Crystal record: Ag2Ni2Cd3Sn3 (Pm)

Ag2Ni2Cd3Sn3 was built from Pt2Ni2Cd3Sn3 (Pm; itself made from Ni2In3 by substitution) by replacing Pt by Ag.

Method
PBE: plane-wave DFT, gave the structure
MACE-MPA-0: machine-learned potential, relaxed for itself
r2SCAN: meta-GGA DFT, relaxed for itself

Computing times, on virtual CPUs of a shared Intel Xeon (Granite Rapids) server
Method | k-points | One run
PBE | 6×8×4 | 3.9 min on 2 CPUs
r2SCAN | 6×8×4 | 3.3 min on 2 CPUs
MACE-MPA-0 | n/a | under 1 s on 1 CPU
One run is the wall time to compute the 10-atom cell from scratch, at fixed geometry with those k-points, plus any analysis of its bands, orbitals and charges, which differs between methods.

The density of states is a broadened average over interpolated bands, and can be 20% or more from the value at the Fermi level itself. The properties listed below are for a state with no moment on Ni.

Structure
data_Ag2Ni2Cd3Sn3
_symmetry_space_group_name_H-M 'Pm'
_symmetry_Int_Tables_number 6
_cell_length_a 5.546
_cell_length_b 4.53
_cell_length_c 8.178
_cell_angle_alpha 90
_cell_angle_beta 90.22
_cell_angle_gamma 90
loop_
_atom_site_label
_atom_site_fract_x
_atom_site_fract_y
_atom_site_fract_z
Ni1 0.9009 0 0.6629
Ni2 0.8445 0.5 0.1933
Cd1 0.6687 0.5 0.872
Cd2 0.9878 0 0.9983
Cd3 0.3292 0.5 0.1512
Sn1 0.4123 0 0.6665
Sn2 0.6369 0 0.2859
Sn3 0.9044 0.5 0.5076
Ag1 0.1684 0.5 0.8108
Ag2 0.147 0 0.3514

Properties
Property | Method and value
Formation energy (eV/atom) | PBE gives −0.025, MACE-MPA-0 gives −0.025, r2SCAN gives 0.011
Volume per atom (Å³) | PBE gives 20.55, MACE-MPA-0 gives 20.58, r2SCAN gives 19.80
Bulk modulus (GPa) | MACE-MPA-0 gives 65
Density of states within 0.4 eV of E_F (states/eV per atom) | PBE gives 0.38, r2SCAN gives 0.32

It has no band gap in PBE.

Stability
At 0 K, MACE-MPA-0 finds no imaginary vibration in a supercell of 80 atoms.